Cd2Sn2S3Te (P3m1)

This crystal was derived from Cd2Zn2S3Te (P3m1; itself made from CdS by substitution) by replacing Zn by Sn.

GPAW relaxed the cell in PBEsol, with GPAW's PBE PAW data sets, plane waves to 550 eV, Gaussian smearing of 0.1 eV. A copy was also relaxed with the machine-learned potential PET-OMat-S, r2SCAN (our DFT code) and PBE+D3(BJ) (VASP).

Computing times, on virtual CPUs of a shared Intel Xeon (Granite Rapids) server
Method | k-points | One run
PBEsol (GPAW) | 11×11×3 | not given
PBE+D3(BJ) (VASP) | 11×11×3 | not given
r2SCAN (our DFT code) | 11×11×3 | 2.4 min on 1 CPU
HSE06 (our DFT code) | 6×6×2 | 3.4 min on 2 CPUs
PET-OMat-S | n/a | under 1 s on 1 CPU
One run is the wall time to compute the 8-atom cell from scratch, at fixed geometry with those k-points, plus any analysis of its bands, orbitals and charges, which differs between methods.

The cell's proportions changed by 31% as it relaxed. A machine-learned potential finds that this structure, once disturbed, distorts and gains at least 47 meV per atom. The density of states is a broadened average over interpolated bands, and can be 20% or more from the value at the Fermi level itself. The formation energy's elemental references include the S8 molecule.

Method | Formation energy (eV/atom) | Volume per atom (Å³) | Bulk modulus (GPa) | Density of states at E_F (states/eV per atom)
PBEsol | −0.364 | 28.75 | n/a | 0.07
PET-OMat-S | −0.372 | 31.02 | 33 | n/a
r2SCAN | −0.440 | 29.92 | n/a | 0.05
PBE+D3(BJ) | −0.400 | 29.36 | n/a | 0.06

It has no band gap in PBEsol.

At 0 K, PET-OMat-S finds it unstable, with imaginary vibration in a supercell of 32 atoms (down to 43i cm⁻¹).

Trigonal, P3m1 (No. 156), with a = 4.694 Å, c = 12.053 Å
S 1c (2/3, 1/3, 0.4863), 1c (2/3, 1/3, 0.9368), 1b (1/3, 2/3, 0.7046)
Sn 1b (1/3, 2/3, 0.9446), 1b (1/3, 2/3, 0.4859)
Cd 1c (2/3, 1/3, 0.2688), 1c (2/3, 1/3, 0.7227)
Te 1b (1/3, 2/3, 0.2042)